Orthorhombic Ag2AuSn from first principles

This crystal was built from Au3Sn (Cmcm) by replacing 66.7% of the Au by Ag in an ordered pattern.

How was it computed?
r2SCAN: meta-GGA DFT (our DFT code), gave the structure
HSE06: hybrid DFT (our DFT code), relaxed for itself
PBEsol: plane-wave DFT (our DFT code), relaxed for itself
PET-OMat-S: machine-learned potential, relaxed for itself

Computing times, on virtual CPUs of a shared AMD EPYC server
Method | k-points | One run
r2SCAN (our DFT code) | 10×10×4 | 1.9 min on 1 CPU
r2SCAN (VASP) | 10×10×4 | not given
PBEsol (our DFT code) | 10×10×4 | 61 s on 1 CPU
r2SCAN+SOC (our DFT code) | 10×10×4 | 3.6 min on 4 CPUs
HSE06 (our DFT code) | 8×8×3 | 2.7 min on 6 CPUs
HSE12s (our DFT code) | 8×8×3 | 3.2 min on 6 CPUs
PET-OMat-S | n/a | under 1 s on 1 CPU
One run is the wall time to compute the 8-atom cell from scratch, at fixed geometry with those k-points, plus any analysis of its bands, orbitals and charges, which differs between methods.

The cell's proportions changed by 23% as it relaxed. HSE06 tends to make a metal's bands too wide and its moments too large, so a GGA is often nearer to measurement. The density of states is a broadened average over interpolated bands, and can be 20% or more from the value at the Fermi level itself.

What does the calculation predict?
Formation energy (eV/atom): r2SCAN gives 0.034, HSE06 gives −0.013, PBEsol gives −0.020, PET-OMat-S gives −0.026
Volume per atom (Å³): r2SCAN gives 19.51, HSE06 gives 19.57, PBEsol gives 18.78, PET-OMat-S gives 20.09
Bulk modulus (GPa): PET-OMat-S gives 77
Density of states within 0.4 eV of E_F (states/eV per atom): r2SCAN gives 0.31, HSE06 gives 0.23, PBEsol gives 0.31

It has no band gap in r2SCAN. It has none in HSE06 or HSE12s either.

What is known of its stability?
At 0 K, PBEsol finds no imaginary vibration at the zone centre. In r2SCAN it is unstable against its elements.

Where are the atoms?
data_Ag2AuSn
_symmetry_space_group_name_H-M 'Cmcm'
_symmetry_Int_Tables_number 63
_cell_length_a 3.126
_cell_length_b 10.887
_cell_length_c 9.174
_cell_angle_alpha 90
_cell_angle_beta 90
_cell_angle_gamma 90
loop_
_atom_site_label
_atom_site_fract_x
_atom_site_fract_y
_atom_site_fract_z
Sn1 0 0.038 0.25
Au1 0 0.2209 0.75
Ag1 0 0.3672 0.0088